C4H6Cl10Ge4 (P-1)

C4H6Cl10Ge4 was modelled from C4H6Cl10Si4 (P-1) by replacing Si by Ge. The last HSE06+D3 run on this cell left a force of 0.07 eV/Å, so it isn't at rest in the electronic state that this run found.

Method
Structure relaxed by HSE06+D3 in the program VASP. Also run on that structure: G0W0@PBE (VASP). Relaxed separately: r2SCAN+D3(BJ) (our DFT code).

Computing times, on virtual CPUs of a shared AMD EPYC server
Method | k-points | One run
HSE06+D3 (VASP) | 3×2×2 | not given
r2SCAN+D3(BJ) (our DFT code) | 4×3×3 | 2 min on 1 CPU
MGGAC (VASP) | 4×3×3 | not given
DD-RSH-CAM (VASP) | 2×2×2 | not given
G0W0@PBE (VASP) | 2×2×2 | not given
G0W0+BSE (VASP) | 3×3×2 | not given
One run is the wall time to compute the 24-atom cell from scratch, at fixed geometry with those k-points, plus any analysis of its bands, orbitals and charges, which differs between methods. One run of DD-RSH-CAM (VASP) leaves out the run for its permittivity. Semilocal runs correct the energies, forces and stresses of HSE06+D3 (VASP) for a coarse k-mesh, and a single run's time leaves them out. The time of a method with +BSE in its name includes its semilocal bands and screening, but not the run whose gap it borrows.

The G0W0@PBE gap is rough, as its basis and k-mesh aren't fully converged. The formation energy's elemental references include diamond-cubic C. HSE06+D3 (VASP): In tests on layered crystals, this functional mostly had a layer's own lattice within 1%, but put the layers 2 to 3% too far apart. The HSE06+D3 k-mesh is coarse, which can put its gap about 0.05 eV off.

Properties
Band gap (eV): HSE06+D3 gives 5.36, G0W0@PBE gives 6.56, r2SCAN+D3(BJ) gives 4.38
Formation energy (eV/atom): r2SCAN+D3(BJ) gives −0.653
Volume per atom (Å³): HSE06+D3 gives 20.68, r2SCAN+D3(BJ) gives 19.35
Harmonic-mean hole mass (m_e): r2SCAN+D3(BJ) gives 1.77

In HSE06+D3 the valence edge is mainly Cl p and C p. Excitons were added by the Bethe-Salpeter equation (G0W0+BSE, in VASP), on r2SCAN bands moved rigidly to the gap of G0W0@PBE. In tests, such excitons' binding energies lay 10 to 90% above those of published calculations. The ions are held still. In a polar crystal their screening weakens the real binding, at times severalfold if it is well under 1 eV. The equation's k-mesh and limited bands can put its refractive index 5% off, or 10% near the absorption edge. Too narrow a borrowed gap puts the excitons too low by as much, and an index too high. In G0W0+BSE, the lowest direct exciton's binding energy is 1.57 eV, the lowest bright exciton's energy is 5.04 eV and the mean refractive index at 589 nm is 1.73. The binding energy counts from the smallest direct gap, and that exciton is bright.

Stability
At 0 K, rVV10 in our DFT code finds no imaginary vibration at the zone centre.

Structure
data_C4H6Cl10Ge4
_symmetry_space_group_name_H-M 'P-1'
_symmetry_Int_Tables_number 2
_cell_length_a 6.392
_cell_length_b 8.563
_cell_length_c 9.331
_cell_angle_alpha 88.38
_cell_angle_beta 81.07
_cell_angle_gamma 79.59
loop_
_atom_site_label
_atom_site_fract_x
_atom_site_fract_y
_atom_site_fract_z
H1 0.3075 0.3597 0.3889
H2 0.1158 0.1841 0.5706
H3 0.1333 0.7233 0.477
C1 0.1445 0.3405 0.3812
C2 0.0305 0.2941 0.5287
Ge1 0.0046 0.4538 0.6788
Ge2 0.1931 0.1643 0.2456
Cl1 0.6728 0.5231 0.2966
Cl2 0.1504 0.6267 0.1225
Cl3 0.3672 0.2092 0.0415
Cl4 0.9025 0.0914 0.2143
Cl5 0.6228 0.0358 0.6607